Computed properties of Ga3AsS2 (Immm)

This crystal was modelled from Sc3AsS2 (Immm) by replacing Sc by Ga.

r2SCAN: meta-GGA DFT (our DFT code), gave the structure
HSE06: hybrid DFT (our DFT code), relaxed for itself
PBEsol: plane-wave DFT (our DFT code), relaxed for itself

Computing times, on virtual CPUs of a shared AMD EPYC server
Method | k-points | One run
r2SCAN (our DFT code) | 10×10×10 | 81 s on 1 CPU
PBEsol (our DFT code) | 10×10×10 | 54 s on 1 CPU
revTPSS (VASP) | 10×10×10 | not given
MS-PBEl (VASP) | 10×10×10 | not given
HSE06 (our DFT code) | 8×8×8 | 56 s on 6 CPUs
One run is the wall time to compute the 6-atom cell from scratch, at fixed geometry with those k-points, plus any analysis of its bands, orbitals and charges, which differs between methods.

A machine-learned potential finds that this structure, once disturbed, distorts and gains at least 18 meV per atom. The formation energy's elemental references include the S8 molecule. HSE06 tends to make a metal's bands too wide and its moments too large, so a GGA is often nearer to measurement. The density of states is a broadened average over interpolated bands, and can be 20% or more from the value at the Fermi level itself.

The crystal is orthorhombic (Immm). Its primitive cell in fractional coordinates:
a, b, c = 3.712, 5.229, 6.441 Å; α, β, γ = 113.95°, 106.75°, 90°
S 0.325 0.825 0.6501
S 0.675 0.175 0.3499
Ga 0 0 0
Ga 0.6652 0.6652 0.3304
Ga 0.3348 0.3348 0.6696
As 0 0.5 0

At 0 K, r2SCAN finds it unstable, with imaginary vibration at the zone centre (down to 34i cm⁻¹), though PBEsol finds no imaginary vibration at the zone centre.

Formation energy (eV/atom): r2SCAN gives −0.378, HSE06 gives −0.341, PBEsol gives −0.376
Volume per atom (Å³): r2SCAN gives 18.07, HSE06 gives 18.15, PBEsol gives 17.72
Bulk modulus (GPa): HSE06 gives 73, PBEsol gives 80
Density of states at E_F (states/eV per atom): r2SCAN gives 0.25, HSE06 gives 0.22, PBEsol gives 0.25
Shear modulus (GPa): HSE06 gives 39, PBEsol gives 44
Debye temperature from elasticity (K): HSE06 gives 340, PBEsol gives 360

It has no band gap in r2SCAN, and the states at the Fermi level are mainly Ga s and Ga p. It has none in HSE06 either.